Relaxed structures: PtCoNi2Ge2Si2

Biaxial strain was applied to PtCoNi2Ge2Si2 in the (010) plane. Positive strain is tensile. Indices refer to the conventional cell of the ordered crystal (Pm). The atoms and the rest of the lattice relaxed, so that the only stress is the imposed one.

PtCoNi2Ge2Si2 (Pm), relaxed in PBE (VASP):
{"group": "Pm", "cell": {"a": 5.363, "b": 3.446, "c": 5.92, "beta": 90.65}, "sites": [["Co", "1a", 0.4993, 0, 0.3165], ["Ge", "1b", 0.3376, 0.5, 0.0797], ["Ge", "1b", 0.7985, 0.5, 0.4301], ["Ni", "1b", 0.4882, 0.5, 0.6972], ["Ni", "1b", 0.9989, 0.5, 0.799], ["Pt", "1a", 0.0007, 0, 0.1853], ["Si", "1a", 0.1959, 0, 0.5865], ["Si", "1a", 0.6808, 0, 0.9057]]}

PtCoNi2Ge2Si2 (Pm), -0.5% biaxial strain in the (010) plane, relaxed in PBEsol (Quantum ESPRESSO):
{"group": "Pm", "cell": {"a": 5.255, "b": 3.44, "c": 5.788, "beta": 90.59}, "sites": [["Co", "1a", 0.5019, 0, 0.3161], ["Ge", "1b", 0.3393, 0.5, 0.0818], ["Ge", "1b", 0.8002, 0.5, 0.428], ["Ni", "1b", 0.4864, 0.5, 0.6949], ["Ni", "1b", 0.9967, 0.5, 0.8017], ["Pt", "1a", 0.0029, 0, 0.1847], ["Si", "1a", 0.1945, 0, 0.5898], ["Si", "1a", 0.6779, 0, 0.9029]]}

PtCoNi2Ge2Si2 (Pm), -0.5% biaxial strain in the (010) plane, relaxed in PBE (VASP):
{"group": "Pm", "cell": {"a": 5.336, "b": 3.471, "c": 5.892, "beta": 90.65}, "sites": [["Co", "1a", 0.5, 0, 0.3161], ["Ge", "1b", 0.3379, 0.5, 0.0809], ["Ge", "1b", 0.799, 0.5, 0.4287], ["Ni", "1b", 0.4879, 0.5, 0.6969], ["Ni", "1b", 0.9982, 0.5, 0.7995], ["Pt", "1a", 0.0012, 0, 0.1854], ["Si", "1a", 0.1959, 0, 0.5881], ["Si", "1a", 0.6799, 0, 0.9045]]}

PtCoNi2Ge2Si2 (Pm), -1% biaxial strain in the (010) plane, relaxed in PBEsol (Quantum ESPRESSO):
{"group": "Pm", "cell": {"a": 5.228, "b": 3.462, "c": 5.759, "beta": 90.59}, "sites": [["Co", "1a", 0.5025, 0, 0.3162], ["Ge", "1b", 0.3399, 0.5, 0.0832], ["Ge", "1b", 0.8007, 0.5, 0.4264], ["Ni", "1b", 0.486, 0.5, 0.6944], ["Ni", "1b", 0.996, 0.5, 0.8023], ["Pt", "1a", 0.0034, 0, 0.1847], ["Si", "1a", 0.1942, 0, 0.5915], ["Si", "1a", 0.6773, 0, 0.9013]]}

PtCoNi2Ge2Si2 (Pm), -1% biaxial strain in the (010) plane, relaxed in PBE (VASP):
{"group": "Pm", "cell": {"a": 5.309, "b": 3.494, "c": 5.863, "beta": 90.65}, "sites": [["Co", "1a", 0.5006, 0, 0.3159], ["Ge", "1b", 0.3383, 0.5, 0.0823], ["Ge", "1b", 0.7995, 0.5, 0.4272], ["Ni", "1b", 0.4874, 0.5, 0.6965], ["Ni", "1b", 0.9976, 0.5, 0.7999], ["Pt", "1a", 0.0016, 0, 0.1854], ["Si", "1a", 0.1958, 0, 0.5897], ["Si", "1a", 0.6792, 0, 0.903]]}

PtCoNi2Ge2Si2 (Pm), -1.5% biaxial strain in the (010) plane, relaxed in PBEsol (Quantum ESPRESSO):
{"group": "Pm", "cell": {"a": 5.202, "b": 3.484, "c": 5.73, "beta": 90.59}, "sites": [["Co", "1a", 0.503, 0, 0.316], ["Ge", "1b", 0.3402, 0.5, 0.0845], ["Ge", "1b", 0.8012, 0.5, 0.425], ["Ni", "1b", 0.4855, 0.5, 0.6941], ["Ni", "1b", 0.9955, 0.5, 0.8027], ["Pt", "1a", 0.0039, 0, 0.1847], ["Si", "1a", 0.1941, 0, 0.5932], ["Si", "1a", 0.6766, 0, 0.8997]]}

PtCoNi2Ge2Si2 (Pm), -1.5% biaxial strain in the (010) plane, relaxed in PBE (VASP):
{"group": "Pm", "cell": {"a": 5.282, "b": 3.517, "c": 5.833, "beta": 90.65}, "sites": [["Co", "1a", 0.5011, 0, 0.3158], ["Ge", "1b", 0.3387, 0.5, 0.0836], ["Ge", "1b", 0.7999, 0.5, 0.4257], ["Ni", "1b", 0.487, 0.5, 0.6961], ["Ni", "1b", 0.9969, 0.5, 0.8005], ["Pt", "1a", 0.0021, 0, 0.1855], ["Si", "1a", 0.1957, 0, 0.5915], ["Si", "1a", 0.6786, 0, 0.9014]]}

PtCoNi2Ge2Si2 (Pm), -1.5% biaxial strain in the (010) plane, other dimensions held, relaxed in PBEsol (Quantum ESPRESSO):
{"group": "Pm", "cell": {"a": 5.202, "b": 3.415, "c": 5.73, "beta": 90.59}, "sites": [["Co", "1a", 0.5031, 0, 0.3172], ["Ge", "1b", 0.3417, 0.5, 0.0821], ["Ge", "1b", 0.8017, 0.5, 0.4282], ["Ni", "1b", 0.4848, 0.5, 0.6934], ["Ni", "1b", 0.9953, 0.5, 0.8033], ["Pt", "1a", 0.0041, 0, 0.1837], ["Si", "1a", 0.1928, 0, 0.5908], ["Si", "1a", 0.6766, 0, 0.9013]]}

PtCoNi2Ge2Si2 (Pm), -1.5% biaxial strain in the (010) plane, other dimensions held, relaxed in PBE (VASP):
{"group": "Pm", "cell": {"a": 5.282, "b": 3.446, "c": 5.833, "beta": 90.65}, "sites": [["Co", "1a", 0.5012, 0, 0.317], ["Ge", "1b", 0.3402, 0.5, 0.0812], ["Ge", "1b", 0.8004, 0.5, 0.429], ["Ni", "1b", 0.4862, 0.5, 0.6953], ["Ni", "1b", 0.9968, 0.5, 0.8011], ["Pt", "1a", 0.0024, 0, 0.1844], ["Si", "1a", 0.1943, 0, 0.5891], ["Si", "1a", 0.6786, 0, 0.9029]]}
